Relaxed structures: Au9AgIn2

One point defect at a time was put into Au9AgIn2: Ag-on-Au antisite (site 3 of 4); Au vacancy (site 4 of 4); In interstitial. The perfect cell has 24 atoms. Its lattice was held, and the atoms relaxed.

Au9AgIn2 (P4/mmm), relaxed in r2SCAN:
{"group": "P4/mmm", "cell": {"a": 4.149, "c": 12.602}, "sites": [["Ag", "1a", 0, 0, 0], ["Au", "1c", 0.5, 0.5, 0], ["Au", "2e", 0, 0.5, 0.5], ["Au", "2h", 0.5, 0.5, 0.3333], ["Au", "4i", 0, 0.5, 0.1632], ["In", "2g", 0, 0, 0.3283]]}

Au9AgIn2 (P4/mmm), relaxed in PBEsol:
{"group": "P4/mmm", "cell": {"a": 4.107, "c": 12.494}, "sites": [["Ag", "1a", 0, 0, 0], ["Au", "1c", 0.5, 0.5, 0], ["Au", "2e", 0, 0.5, 0.5], ["Au", "2h", 0.5, 0.5, 0.3327], ["Au", "4i", 0, 0.5, 0.1627], ["In", "2g", 0, 0, 0.3284]]}

A neutral Ag-on-Au antisite (site 3 of 4) in Au9AgIn2 (P4/mmm), 24-atom cell, relaxed in r2SCAN:
{"group": "I4mm", "cell": {"a": 5.867, "c": 25.203}, "sites": [["Ag", "2a", 0, 0, 0.1663], ["Ag", "4b", 0, 0.5, 0.0003], ["Au", "2a", 0, 0, 0.0001], ["Au", "2a", 0, 0, 0.3334], ["Au", "2a", 0, 0, 0.5002], ["Au", "2a", 0, 0, 0.6666], ["Au", "2a", 0, 0, 0.8332], ["Au", "8c", 0.2491, 0.2491, 0.2493], ["Au", "8c", 0.2493, 0.2493, 0.0822], ["Au", "8c", 0.25, 0.25, 0.9185], ["In", "4b", 0, 0.5, 0.1643], ["In", "4b", 0, 0.5, 0.3356]]}

A neutral Ag-on-Au antisite (site 3 of 4) in Au9AgIn2 (P4/mmm), 24-atom cell, relaxed in PBEsol:
{"group": "I4mm", "cell": {"a": 5.809, "c": 24.988}, "sites": [["Ag", "2a", 0, 0, 0.1661], ["Ag", "4b", 0, 0.5, 0.0003], ["Au", "2a", 0, 0, 0.0001], ["Au", "2a", 0, 0, 0.3336], ["Au", "2a", 0, 0, 0.5001], ["Au", "2a", 0, 0, 0.6663], ["Au", "2a", 0, 0, 0.8336], ["Au", "8c", 0.2494, 0.2494, 0.2495], ["Au", "8c", 0.2495, 0.2495, 0.0818], ["Au", "8c", 0.25, 0.25, 0.4187], ["In", "4b", 0, 0.5, 0.1643], ["In", "4b", 0, 0.5, 0.3356]]}

A neutral Au vacancy (site 4 of 4) in Au9AgIn2 (P4/mmm), 24-atom cell, relaxed in r2SCAN:
23
Lattice="-4.1488 4.1488 0 -4.1488 -4.1488 0 4.1488 0 12.6017" pbc="T T T"
Ag -4.149 -4.085 0.073
Au -2.062 -2.074 0.052
Ag -4.149 -0.064 0.073
Au -2.087 2.074 0.052
Au -4.149 2.074 2.047
Au -6.223 0 2.053
Au -2.074 0 2.053
In -4.149 -0.089 4.03
In 0 0.089 4.03
Au -2.083 -2.074 4.146
Au -2.065 2.074 4.146
Au -4.149 2.074 6.229
Au -6.223 0 6.288
Au -2.074 0 6.288
Au 0 2.074 6.3
Au -2.044 -2.074 8.416
Au -2.105 2.074 8.416
In -4.149 0.002 8.469
In 0 -0.002 8.469
Au 0 2.074 10.508
Au 0 -2.074 10.598
Au -2.074 0 10.613
Au 2.074 0 10.613

A neutral Au vacancy (site 4 of 4) in Au9AgIn2 (P4/mmm), 24-atom cell, relaxed in PBEsol:
23
Lattice="-4.1073 4.1073 0 -4.1073 -4.1073 0 4.1073 0 12.4938" pbc="T T T"
Au -2.045 -2.054 0.048
Au -2.062 2.054 0.048
Ag -4.107 -4.047 0.067
Ag -4.107 -0.06 0.067
Au -6.161 0 2.03
Au -2.054 0 2.03
Au -4.107 2.054 2.022
In -4.107 -0.104 3.992
In 0 0.104 3.992
Au -2.027 -2.054 4.115
Au -2.08 2.054 4.115
Au -4.107 -2.054 6.234
Au -6.161 0 6.223
Au -2.054 0 6.223
Au -4.107 2.054 6.216
Au -2.04 -2.054 8.349
Au -2.067 2.054 8.349
In -4.107 0.002 8.397
In 0 -0.002 8.397
Au 0 2.054 10.442
Au 0 -2.054 10.499
Au -2.054 0 10.522
Au 2.054 0 10.522

A neutral In interstitial in Au9AgIn2 (P4/mmm), 24-atom cell, relaxed in r2SCAN:
25
Lattice="-4.1488 4.1488 0 -4.1488 -4.1488 0 4.1488 0 12.6017" pbc="T T T"
In -4.149 -2.777 1.065
Au -6.381 -0.46 1.729
Au -1.917 -0.46 1.729
Au -4.149 1.544 2.071
Au -4.149 -1.288 3.023
In 0 0.271 3.982
Au -1.858 -1.729 4.322
Au -2.291 2.42 4.322
In -4.149 0.52 4.711
Au -4.149 -1.88 6.224
Au -2.207 -3.939 6.299
Au -1.942 0.21 6.299
Au 0 -1.819 6.535
Au -2.095 -2.128 8.338
In -4.149 -0.045 8.343
Au -2.054 2.021 8.338
In 0 -0.065 8.447
Au 0 1.801 10.235
Au 0 -2.329 10.446
Au -2.062 -0.271 10.362
Au 2.062 -0.271 10.362
Ag 0 3.51 12.199
Au -1.939 1.657 12.301
Au 1.939 1.657 12.301
Ag 0 -0.3 12.442

A neutral In interstitial in Au9AgIn2 (P4/mmm), 24-atom cell, relaxed in PBEsol:
25
Lattice="-4.1073 4.1073 0 -4.1073 -4.1073 0 4.1073 0 12.4938" pbc="T T T"
In -4.107 -2.72 1.027
Au -6.311 -0.421 1.72
Au -1.903 -0.421 1.72
Au -4.107 1.562 2.067
Au -4.107 -1.278 2.987
In 0 0.235 3.928
Au -1.857 -1.756 4.287
Au -2.25 2.352 4.287
In -4.107 0.485 4.679
Au -4.107 -1.919 6.16
Au -2.164 -3.942 6.268
Au -1.943 0.166 6.268
Au 0 -1.811 6.465
Au -2.069 -2.103 8.265
In -4.107 -0.048 8.273
Au -2.038 2.004 8.265
In 0 -0.067 8.372
Au 0 1.802 10.136
Au -2.034 -0.25 10.279
Au 2.034 -0.25 10.279
Au 0 -2.291 10.362
Ag 0 3.508 12.079
Au -1.9 1.667 12.2
Au 1.9 1.667 12.2
Ag 0 -0.278 12.341
